WMoB (P3m1)

This crystal was derived from WMoC (P3m1; itself made from Mo2C by substitution) by replacing C by B.

How was it computed?
PBEsol: plane-wave DFT (our DFT code), gave the structure
PET-OMat-S: machine-learned potential, relaxed for itself

Computing times, on virtual CPUs of a shared Intel Xeon (Granite Rapids) server
Method | k-points | One run
PBEsol (our DFT code) | 15×15×9 | 54 s on 1 CPU
revTPSS (VASP) | 15×15×9 | not given
PET-OMat-S | n/a | under 1 s on 1 CPU
One run is the wall time to compute the 3-atom cell from scratch, at fixed geometry with those k-points, plus any analysis of its bands, orbitals and charges, which differs between methods.

The density of states is a broadened average over interpolated bands, and can be 20% or more from the value at the Fermi level itself. The Fermi velocity is from interpolated bands, which at times puts it 10 to 20% too low.

Where are the atoms?
The crystal is trigonal (P3m1). Its primitive cell in extended XYZ format, in Å:
3
Lattice="3.0592 0 0 -1.5296 2.6493 0 0 0 4.6943" pbc="T T T"
B 0 0 2.355
Mo 1.53 0.883 3.58
W 0 1.766 1.106

What does the calculation predict?
Property | Method and value
Formation energy (eV/atom) | PBEsol gives −0.185, PET-OMat-S gives −0.171
Volume per atom (Å³) | PBEsol gives 12.68, PET-OMat-S gives 12.99
Bulk modulus (GPa) | PET-OMat-S gives 261
Density of states at E_F (states/eV per atom) | PBEsol gives 0.40
Mean Fermi velocity (10⁵ m/s) | PBEsol gives 5.8

It has no band gap in PBEsol, and the states at the Fermi level are mainly Mo d and W d.

What is known of its stability?
At 0 K, PET-OMat-S finds no imaginary vibration in a supercell of 24 atoms.